Relaxed structures: WGeSi

Films of WGeSi with (001) faces were cut to different thicknesses. Each has the bulk's composition, and bare surfaces. Indices refer to the conventional cell of the ordered crystal (C2/m). On the tetragonal axes of the simpler crystal in which Si and Ge aren't told apart, (001) is of the type {101}. The in-plane lattice was held at the bulk's, and all atoms relaxed.

WGeSi (C2/m), relaxed in PBE (GPAW):
{"group": "C2/m", "cell": {"a": 8.709, "b": 3.286, "c": 6.592, "beta": 112.16}, "sites": [["Ge", "4i", 0.1658, 0.5, 0.589], ["Si", "4i", 0.1622, 0.5, 0.0748], ["W", "4i", 0.0017, 0, 0.7583]]}

The (001) surface of WGeSi (C2/m), 6.1 Å film, relaxed in PBE (GPAW):
6
Lattice="3.2865 0 0 -1.6433 4.3542 0 0 0 18.0184" pbc="T T F"
Ge 1.643 0.071 6.534
W 0 1.94 7.613
Si 1.643 3.742 8.506
Si 1.643 1.233 9.513
W 0 3.035 10.405
Ge 0 0.549 11.484

The (001) surface of WGeSi (C2/m), 12.2 Å film, relaxed in PBE (GPAW):
12
Lattice="3.2865 0 0 -1.6433 4.3542 0 0 0 24.1236" pbc="T T F"
Ge 1.643 0.092 6.515
W 0 1.933 7.633
Si 1.643 3.752 8.482
Si 1.643 1.268 9.461
W 0 3.114 10.51
Ge 0 0.609 11.509
Ge 1.643 2.498 12.615
W 0 4.348 13.614
Si 0 1.84 14.663
Si 1.643 3.71 15.642
W 1.643 1.174 16.49
Ge 0 3.015 17.609

The (001) surface of WGeSi (C2/m), 18.3 Å film, relaxed in PBE (GPAW):
18
Lattice="3.2865 0 0 -1.6433 4.3542 0 0 0 30.2289" pbc="T T F"
Ge 1.643 0.096 6.514
W 0 1.941 7.634
Si 1.643 3.76 8.478
Si 1.643 1.275 9.46
W 0 3.123 10.515
Ge 0 0.621 11.506
Ge 1.643 2.517 12.601
W 1.643 0.015 13.645
Si 0 1.852 14.657
Si 1.643 3.743 15.572
W 1.643 1.225 16.584
Ge 0 3.077 17.628
Ge 0 0.62 18.723
W 1.643 2.471 19.714
Si 0 4.319 20.769
Si 0 1.834 21.751
W 1.643 3.654 22.595
Ge 1.643 1.144 23.715
